Relaxed structures: AgCuIn

In AgCuIn, every In atom was replaced by Al, Sn or Bi. Each began in the structure of AgCuIn, and the atoms and the lattice relaxed within its symmetry.

AgCuIn (I4mm), relaxed in optB86b-vdW (VASP):
{"group": "I4mm", "cell": {"a": 3.359, "c": 9.051}, "sites": [["Ag", "2a", 0, 0, 0.012], ["Cu", "2a", 0, 0, 0.6612], ["In", "2a", 0, 0, 0.3267]]}

AgCuIn (I4mm), relaxed in r2SCAN (our DFT code) (doubtful: it relaxed to a cell whose proportions differ from the given one's by over 8%):
{"group": "I4mm", "cell": {"a": 3.214, "c": 9.771}, "sites": [["Ag", "2a", 0, 0, 0.0139], ["Cu", "2a", 0, 0, 0.6632], ["In", "2a", 0, 0, 0.3229]]}

AgCuIn (I4mm), relaxed in MS-PBEl (VASP):
{"group": "I4mm", "cell": {"a": 3.33, "c": 9.064}, "sites": [["Ag", "2a", 0, 0, 0.0115], ["Cu", "2a", 0, 0, 0.6625], ["In", "2a", 0, 0, 0.326]]}

AgCuIn (I4mm), relaxed in HSEsol (our DFT code):
{"group": "I4mm", "cell": {"a": 3.295, "c": 9.106}, "sites": [["Ag", "2a", 0, 0, 0.0118], ["Cu", "2a", 0, 0, 0.6628], ["In", "2a", 0, 0, 0.3255]]}

AgCuIn (I4mm), relaxed in LDA (SIESTA):
{"group": "I4mm", "cell": {"a": 3.212, "c": 9.321}, "sites": [["Ag", "2a", 0, 0, 0.0141], ["Cu", "2a", 0, 0, 0.6609], ["In", "2a", 0, 0, 0.325]]}

AgCuAl (I4mm), unstable to distortion according to a learned potential, relaxed in r2SCAN (our DFT code) (doubtful: it relaxed to a cell whose proportions differ from the given one's by over 8%):
{"group": "I4mm", "cell": {"a": 3.042, "c": 9.304}, "sites": [["Ag", "2a", 0, 0, 0.0014], ["Al", "2a", 0, 0, 0.3199], ["Cu", "2a", 0, 0, 0.6787]]}

AgCuAl (I4mm), unstable to distortion according to a learned potential, relaxed in HSEsol (our DFT code):
{"group": "I4mm", "cell": {"a": 3.126, "c": 8.694}, "sites": [["Ag", "2a", 0, 0, 0.0007], ["Al", "2a", 0, 0, 0.3213], ["Cu", "2a", 0, 0, 0.678]]}

AgCuAl (I4mm), unstable to distortion according to a learned potential, relaxed in HSE06 (our DFT code):
{"group": "I4mm", "cell": {"a": 3.155, "c": 8.821}, "sites": [["Ag", "2a", 0, 0, 0.0004], ["Al", "2a", 0, 0, 0.3207], ["Cu", "2a", 0, 0, 0.6789]]}

AgCuAl (I4mm), unstable to distortion according to a learned potential, relaxed in LDA (SIESTA):
{"group": "I4mm", "cell": {"a": 3.096, "c": 8.625}, "sites": [["Ag", "2a", 0, 0, 0.001], ["Al", "2a", 0, 0, 0.322], ["Cu", "2a", 0, 0, 0.677]]}

AgCuSn (I4mm), unstable to distortion according to a learned potential, relaxed in HSEsol (our DFT code):
{"group": "I4mm", "cell": {"a": 3.496, "c": 8.489}, "sites": [["Ag", "2a", 0, 0, 0.0077], ["Cu", "2a", 0, 0, 0.6618], ["Sn", "2a", 0, 0, 0.3305]]}

AgCuSn (I4mm), unstable to distortion according to a learned potential, relaxed in HSE06 (our DFT code):
{"group": "I4mm", "cell": {"a": 3.548, "c": 8.6}, "sites": [["Ag", "2a", 0, 0, 0.0074], ["Cu", "2a", 0, 0, 0.6623], ["Sn", "2a", 0, 0, 0.3303]]}

AgCuSn (I4mm), unstable to distortion according to a learned potential, relaxed in LDA (SIESTA):
{"group": "I4mm", "cell": {"a": 3.456, "c": 8.46}, "sites": [["Ag", "2a", 0, 0, 0.0079], ["Cu", "2a", 0, 0, 0.6623], ["Sn", "2a", 0, 0, 0.3298]]}

AgCuBi (I4mm), unstable to distortion according to a learned potential, relaxed in optB86b-vdW (VASP):
{"group": "I4mm", "cell": {"a": 3.364, "c": 10.528}, "sites": [["Ag", "2a", 0, 0, 0.0289], ["Bi", "2a", 0, 0, 0.325], ["Cu", "2a", 0, 0, 0.6461]]}

AgCuBi (I4mm), unstable to distortion according to a learned potential, relaxed in r2SCAN (our DFT code):
{"group": "I4mm", "cell": {"a": 3.344, "c": 10.711}, "sites": [["Ag", "2a", 0, 0, 0.0305], ["Bi", "2a", 0, 0, 0.3217], ["Cu", "2a", 0, 0, 0.6478]]}

AgCuBi (I4mm), unstable to distortion according to a learned potential, relaxed in MS-PBEl (VASP):
{"group": "I4mm", "cell": {"a": 3.355, "c": 10.457}, "sites": [["Ag", "2a", 0, 0, 0.0287], ["Bi", "2a", 0, 0, 0.3237], ["Cu", "2a", 0, 0, 0.6476]]}

AgCuBi (I4mm), unstable to distortion according to a learned potential, relaxed in HSEsol (our DFT code):
{"group": "I4mm", "cell": {"a": 3.365, "c": 10.241}, "sites": [["Ag", "2a", 0, 0, 0.0261], ["Bi", "2a", 0, 0, 0.3247], ["Cu", "2a", 0, 0, 0.6492]]}

AgCuBi (I4mm), unstable to distortion according to a learned potential, relaxed in HSE06 (our DFT code):
{"group": "I4mm", "cell": {"a": 3.403, "c": 10.436}, "sites": [["Ag", "2a", 0, 0, 0.0257], ["Bi", "2a", 0, 0, 0.324], ["Cu", "2a", 0, 0, 0.6503]]}

AgCuBi (I4mm), unstable to distortion according to a learned potential, relaxed in LDA (SIESTA):
{"group": "I4mm", "cell": {"a": 3.302, "c": 10.358}, "sites": [["Ag", "2a", 0, 0, 0.0294], ["Bi", "2a", 0, 0, 0.326], ["Cu", "2a", 0, 0, 0.6446]]}

AgCuBi (I4mm), held on the lattice of AgCuIn, relaxed in PBEsol (our DFT code):
{"group": "I4mm", "cell": {"a": 3.318, "c": 8.975}, "sites": [["Ag", "2a", 0, 0, 0.019], ["Bi", "2a", 0, 0, 0.3284], ["Cu", "2a", 0, 0, 0.6526]]}

AgCuBi (I4mm), held on the lattice of AgCuIn, relaxed in r2SCAN (our DFT code) (doubtful: it relaxed to a cell whose proportions differ from the given one's by over 8%):
{"group": "I4mm", "cell": {"a": 3.217, "c": 9.759}, "sites": [["Ag", "2a", 0, 0, 0.0241], ["Bi", "2a", 0, 0, 0.3249], ["Cu", "2a", 0, 0, 0.651]]}

AgCuBi (I4mm), held on the lattice of AgCuIn, relaxed in HSEsol (our DFT code):
{"group": "I4mm", "cell": {"a": 3.295, "c": 9.107}, "sites": [["Ag", "2a", 0, 0, 0.0195], ["Bi", "2a", 0, 0, 0.3277], ["Cu", "2a", 0, 0, 0.6528]]}

AgCuBi (I4mm), held on the lattice of AgCuIn, relaxed in HSE06 (our DFT code):
{"group": "I4mm", "cell": {"a": 3.341, "c": 9.251}, "sites": [["Ag", "2a", 0, 0, 0.0195], ["Bi", "2a", 0, 0, 0.3276], ["Cu", "2a", 0, 0, 0.6529]]}

AgCuBi (I4mm), held on the lattice of AgCuIn, relaxed in LDA (SIESTA):
{"group": "I4mm", "cell": {"a": 3.213, "c": 9.314}, "sites": [["Ag", "2a", 0, 0, 0.0233], ["Bi", "2a", 0, 0, 0.3274], ["Cu", "2a", 0, 0, 0.6493]]}
